Relaxed structures: AlIn3As4

In AlIn3As4, one As atom in 16 was replaced by Si, Ge or Te. All runs used one cell of 32 atoms, in which the atoms and the lattice relaxed.

Si substituting for As in AlIn3As4 (P-43m), 1 in 16, relaxed in r2SCAN (VASP):
{"group": "R3m", "cell": {"a": 16.946, "c": 10.386}, "sites": [["Al", "3a", 0, 0, 0.7507], ["Al", "9b", 0.0002, 0.5001, 0.7499], ["As", "9b", 0.0799, 0.1598, 0.669], ["As", "9b", 0.1668, 0.3337, 0.3226], ["As", "9b", 0.1743, 0.0871, 0.336], ["As", "18c", 0.0066, 0.2531, 0.0049], ["In", "9b", 0.0833, 0.1667, 0.4156], ["In", "9b", 0.1611, 0.0806, 0.082], ["In", "18c", 0.0002, 0.2498, 0.7513], ["Si", "3a", 0, 0, 0.9865]]}

Si substituting for As in AlIn3As4 (P-43m), 1 in 16, relaxed in PBEsol (VASP):
{"group": "R3m", "cell": {"a": 16.906, "c": 10.362}, "sites": [["Al", "3a", 0, 0, 0.7508], ["Al", "9b", 0.0002, 0.5001, 0.7498], ["As", "9b", 0.08, 0.1601, 0.6688], ["As", "9b", 0.1668, 0.3337, 0.3231], ["As", "9b", 0.1739, 0.0869, 0.3357], ["As", "18c", 0.0061, 0.2527, 0.0049], ["In", "9b", 0.0833, 0.1667, 0.4156], ["In", "9b", 0.161, 0.0805, 0.0819], ["In", "18c", 0.0001, 0.2497, 0.7514], ["Si", "3a", 0, 0, 0.9869]]}

Ge substituting for As in AlIn3As4 (P-43m), 1 in 16, relaxed in r2SCAN (VASP):
{"group": "R3m", "cell": {"a": 16.957, "c": 10.398}, "sites": [["Al", "3a", 0, 0, 0.7477], ["Al", "9b", 0.0002, 0.5001, 0.7502], ["As", "9b", 0.0801, 0.1601, 0.6686], ["As", "9b", 0.1668, 0.3337, 0.3225], ["As", "9b", 0.1743, 0.0872, 0.3368], ["As", "18c", 0.0067, 0.2534, 0.0048], ["Ge", "3a", 0, 0, 0.9851], ["In", "9b", 0.0835, 0.1669, 0.4154], ["In", "9b", 0.1627, 0.0814, 0.0832], ["In", "18c", 0, 0.2497, 0.7514]]}

Ge substituting for As in AlIn3As4 (P-43m), 1 in 16, relaxed in PBEsol (VASP):
{"group": "R3m", "cell": {"a": 16.918, "c": 10.374}, "sites": [["Al", "3a", 0, 0, 0.7476], ["Al", "9b", 0.0003, 0.5001, 0.75], ["As", "9b", 0.0802, 0.1605, 0.6685], ["As", "9b", 0.1668, 0.3337, 0.323], ["As", "9b", 0.1739, 0.087, 0.3365], ["As", "18c", 0.0062, 0.253, 0.0047], ["Ge", "3a", 0, 0, 0.9853], ["In", "9b", 0.0835, 0.1669, 0.4155], ["In", "9b", 0.1626, 0.0813, 0.0831], ["In", "18c", 0.0837, 0.417, 0.4181]]}

Te substituting for As in AlIn3As4 (P-43m), 1 in 16, relaxed in r2SCAN (VASP):
{"group": "R3m", "cell": {"a": 17.088, "c": 10.486}, "sites": [["Al", "3a", 0, 0, 0.7304], ["Al", "9b", 0.0004, 0.5002, 0.7518], ["As", "9b", 0.0003, 0.5001, 0.9885], ["As", "9b", 0.0805, 0.1609, 0.6682], ["As", "9b", 0.1747, 0.0873, 0.3415], ["As", "18c", 0.0083, 0.2559, 0.0021], ["In", "9b", 0.0838, 0.1677, 0.4159], ["In", "9b", 0.1825, 0.0912, 0.0915], ["In", "18c", 0.0842, 0.4163, 0.4158], ["Te", "3a", 0, 0, 0.9904]]}

Te substituting for As in AlIn3As4 (P-43m), 1 in 16, relaxed in PBEsol (VASP):
{"group": "R3m", "cell": {"a": 17.039, "c": 10.461}, "sites": [["Al", "3a", 0, 0, 0.7305], ["Al", "9b", 0.0004, 0.5002, 0.7517], ["As", "9b", 0.0002, 0.5001, 0.989], ["As", "9b", 0.0808, 0.1615, 0.6682], ["As", "9b", 0.1742, 0.0871, 0.3414], ["As", "18c", 0.008, 0.2558, 0.0018], ["In", "9b", 0.0839, 0.1677, 0.4161], ["In", "9b", 0.182, 0.091, 0.0914], ["In", "18c", 0.0841, 0.4162, 0.4158], ["Te", "3a", 0, 0, 0.9905]]}
